Relaxed structures: Ba2AuSb

In Ba2AuSb, every Sb atom was replaced by P, As or Bi. Each began in the structure of Ba2AuSb, and the atoms and the lattice relaxed within its symmetry.

Ba2AuSb (Fm-3m), relaxed in vdW-DF2 (VASP):
{"group": "Fm-3m", "cell": {"a": 8.518}, "sites": [["Au", "4a", 0, 0, 0], ["Ba", "8c", 0.25, 0.25, 0.25], ["Sb", "4b", 0, 0, 0.5]]}

Ba2AuSb (Fm-3m), relaxed in SCAN (VASP):
{"group": "Fm-3m", "cell": {"a": 8.236}, "sites": [["Au", "4a", 0, 0, 0], ["Ba", "8c", 0.25, 0.25, 0.25], ["Sb", "4b", 0, 0, 0.5]]}

Ba2AuP (Fm-3m), relaxed in vdW-DF2 (VASP):
{"group": "Fm-3m", "cell": {"a": 8.13}, "sites": [["Au", "4a", 0, 0, 0], ["Ba", "8c", 0.25, 0.25, 0.25], ["P", "4b", 0, 0, 0.5]]}

Ba2AuP (Fm-3m), relaxed in SCAN (VASP):
{"group": "Fm-3m", "cell": {"a": 7.862}, "sites": [["Au", "4a", 0, 0, 0], ["Ba", "8c", 0.25, 0.25, 0.25], ["P", "4b", 0, 0, 0.5]]}

Ba2AuAs (Fm-3m), relaxed in vdW-DF2 (VASP):
{"group": "Fm-3m", "cell": {"a": 8.248}, "sites": [["As", "4b", 0, 0, 0.5], ["Au", "4a", 0, 0, 0], ["Ba", "8c", 0.25, 0.25, 0.25]]}

Ba2AuAs (Fm-3m), relaxed in SCAN (VASP):
{"group": "Fm-3m", "cell": {"a": 7.963}, "sites": [["As", "4b", 0, 0, 0.5], ["Au", "4a", 0, 0, 0], ["Ba", "8c", 0.25, 0.25, 0.25]]}

Ba2AuBi (Fm-3m), relaxed in vdW-DF2 (VASP):
{"group": "Fm-3m", "cell": {"a": 8.606}, "sites": [["Au", "4a", 0, 0, 0], ["Ba", "8c", 0.25, 0.25, 0.25], ["Bi", "4b", 0, 0, 0.5]]}

Ba2AuBi (Fm-3m), relaxed in SCAN (VASP):
{"group": "Fm-3m", "cell": {"a": 8.297}, "sites": [["Au", "4a", 0, 0, 0], ["Ba", "8c", 0.25, 0.25, 0.25], ["Bi", "4b", 0, 0, 0.5]]}

Ba2AuBi (Fm-3m), held on the lattice of Ba2AuSb, relaxed in vdW-DF2 (VASP):
{"group": "Fm-3m", "cell": {"a": 8.518}, "sites": [["Au", "4a", 0, 0, 0], ["Ba", "8c", 0.25, 0.25, 0.25], ["Bi", "4b", 0, 0, 0.5]]}

Ba2AuBi (Fm-3m), held on the lattice of Ba2AuSb, relaxed in SCAN (VASP):
{"group": "Fm-3m", "cell": {"a": 8.236}, "sites": [["Au", "4a", 0, 0, 0], ["Ba", "8c", 0.25, 0.25, 0.25], ["Bi", "4b", 0, 0, 0.5]]}
